InGa5AsSb5 (P3m1)

This crystal was derived from InAl5AsSb5 (P3m1; itself made from AlSb by substitution) by replacing Al by Ga.

The geometry is from r2SCAN (VASP, 520 eV cutoff) under symmetry constraints. Single-point runs followed with the hybrid HSE06 (VASP). Values from PBEsol (VASP) and the machine-learned potential SevenNet-l3i5 follow a separate relaxation.

Computing times, on virtual CPUs of a shared AMD EPYC server
Method | k-points | One run
r2SCAN (VASP) | 7×7×1 | not given
r2SCAN (GPAW) | 7×7×1 | 4.7 min on 8 CPUs
PBEsol (VASP) | 7×7×1 | not given
rSCAN (GPAW) | 7×7×1 | 3.7 min on 8 CPUs
OFR2 (VASP) | 7×7×1 | not given
HSE06 (VASP) | 8×8×1 | not given
B1WC (VASP) | 4×4×1 | not given
SevenNet-l3i5 | n/a | under 1 s on 1 CPU
One run is the wall time to compute the 12-atom cell from scratch, at fixed geometry with those k-points, plus any analysis of its bands, orbitals and charges, which differs between methods. HSE06 (VASP) takes its exact exchange from every second k-point along each axis. Semilocal runs correct the energies, forces and stresses of B1WC (VASP) for a coarse k-mesh, and a single run's time leaves them out.

Spin-orbit coupling is left out of the properties listed below, though the crystal holds Sb.

Trigonal, P3m1 (No. 156), with a = 4.337 Å, c = 21.219 Å
Ga 1a (0, 0, 0.9987), 1c (2/3, 1/3, 0.3316), 1a (0, 0, 0.4982), 1b (1/3, 2/3, 0.6650), 1c (2/3, 1/3, 0.8319)
As 1c (2/3, 1/3, 0.2159)
In 1b (1/3, 2/3, 0.1744)
Sb 1b (1/3, 2/3, 0.0406), 1a (0, 0, 0.3733), 1b (1/3, 2/3, 0.5400), 1c (2/3, 1/3, 0.7068), 1a (0, 0, 0.8736)

In has 3 As at 2.65 and 1 Sb at 2.84 Å.

At 0 K, SevenNet-l3i5 finds no imaginary vibration in a supercell of 48 atoms.

Property | Method and value
Band gap (eV) | r2SCAN gives 0.24, HSE06 gives 0.61, PBEsol gives 0.00
Formation energy (eV/atom) | r2SCAN gives −0.258, PBEsol gives −0.133, SevenNet-l3i5 gives −0.156
Volume per atom (Å³) | r2SCAN gives 28.81, PBEsol gives 28.56, SevenNet-l3i5 gives 29.52
Bulk modulus (GPa) | SevenNet-l3i5 gives 29

The r2SCAN gap is so narrow that the bands may be crossed or inverted.